Computed properties of Ti10TaNbSb4 (I-42m)

This crystal was derived from Ti5TaSb2 (P-4m2) by replacing 50% of the Ta by Nb in an ordered pattern.

The geometry is from r2SCAN (VASP, 450 eV cutoff) under symmetry constraints. Single-point runs followed with optB88-vdW (VASP). Values from PBEsol (GPAW) and the machine-learned potential PET-MAD-S 1.6 follow a separate relaxation.

Computing times, on virtual CPUs of a shared Intel Xeon server
Method | k-points | One run
r2SCAN (VASP) | 5×5×5 | not given
r2SCAN (GPAW) | 5×5×5 | 51 min on 8 CPUs
PBEsol (GPAW) | 5×5×5 | 5.5 min on 8 CPUs
optB88-vdW (VASP) | 5×5×5 | not given
r2SCAN-L (VASP) | 5×5×5 | not given
PET-MAD-S 1.6 | n/a | under 1 s on 1 CPU
One run is the wall time to compute the 16-atom cell from scratch, at fixed geometry with those k-points, plus any analysis of its bands, orbitals and charges, which differs between methods.

The density of states is a broadened average over interpolated bands, and can be 20% or more from the value at the Fermi level itself. The k-mesh alone can make changes of about 3% in the density of states, so its trend here is hardly resolved.

data_Ti10TaNbSb4
_symmetry_space_group_name_H-M 'I-42m'
_symmetry_Int_Tables_number 121
_cell_length_a 7.373
_cell_length_b 7.373
_cell_length_c 10.456
_cell_angle_alpha 90
_cell_angle_beta 90
_cell_angle_gamma 90
loop_
_atom_site_label
_atom_site_fract_x
_atom_site_fract_y
_atom_site_fract_z
Ti1 0 0 0.2465
Ti2 0.126 0.6245 0.1202
Sb1 0.2508 0.2508 0.1289
Nb1 0 0 0
Ta1 0 0 0.5

Property | r2SCAN | PBEsol | PET-MAD-S 1.6 | optB88-vdW
Formation energy (eV/atom) | −0.396 | −0.407 | −0.433 | n/a
Volume per atom (Å³) | 17.76 | 17.20 | 17.68 | n/a
Bulk modulus (GPa) | n/a | n/a | 121 | n/a
Density of states within 0.4 eV of E_F (states/eV per atom) | 1.30 | 1.37 | n/a | 1.41

It has no band gap in r2SCAN, and the states at the Fermi level are mainly Ti d.

At 0 K, PET-MAD-S 1.6 finds no imaginary vibration at the zone centre.